Trigonal NaAu3O2 from first principles

NaAu3O2 was built from CsAg3O2 (P-3m1; itself made from CsCu3O2 by substitution) by replacing Cs by Rb, then replacing Ag by Au, then replacing Rb by Na.

How was it computed?
We optimised the atoms and lattice with plane-wave PBE in VASP, keeping the symmetry. We then ran the hybrid HSE06@PBE (GPAW) on the result. For comparison we relaxed it with the machine-learned potential MACE-MPA-0.

Computing times, on virtual CPUs of a shared server
Method | k-points | One run
PBE (VASP) | 5×5×5 | not given
MS2 (GPAW) | 5×5×5 | 3.1 min on 2 CPUs
HSE06@PBE (GPAW) | 3×3×3 | 78 s on 2 CPUs
MACE-MPA-0 | n/a | under 1 s on 1 CPU
One run is the wall time to compute the 6-atom cell from scratch, at fixed geometry with those k-points, plus any analysis of its bands, orbitals and charges, which differs between methods.

A machine-learned potential finds that this structure, once disturbed, distorts and gains at least 72 meV per atom. The HSE06@PBE k-mesh misses a band edge, which was reached by a step of 0.16 eV along the PBE bands.

What does the calculation predict?
Band gap (eV): PBE gives 1.37, HSE06@PBE gives 2.18
Formation energy (eV/atom): PBE gives −0.258, MACE-MPA-0 gives −0.315
Volume per atom (Å³): PBE gives 22.18, MACE-MPA-0 gives 22.52
Harmonic-mean hole mass (m_e): PBE gives 0.61
Mean electronic permittivity: PBE gives 5.66
Highest TO phonon at Γ (cm⁻¹): PBE gives 523, MACE-MPA-0 gives 497

In PBE the gap is indirect; the valence edge is mainly Au d and Au s. Local-orbital LDA in the program SIESTA has no result, as it relaxes the parent to another structure.

What is known of its stability?
At 0 K, PBE finds it unstable, with imaginary vibration at the zone centre (down to 71i cm⁻¹).

Where are the atoms?
The crystal is trigonal, P-3m1 (No. 164), with a = 6.083 Å, c = 4.153 Å. Its sites are O 2d (2/3, 1/3, 0.249); Au 3e (0, 1/2, 0); Na 1b (0, 0, 1/2).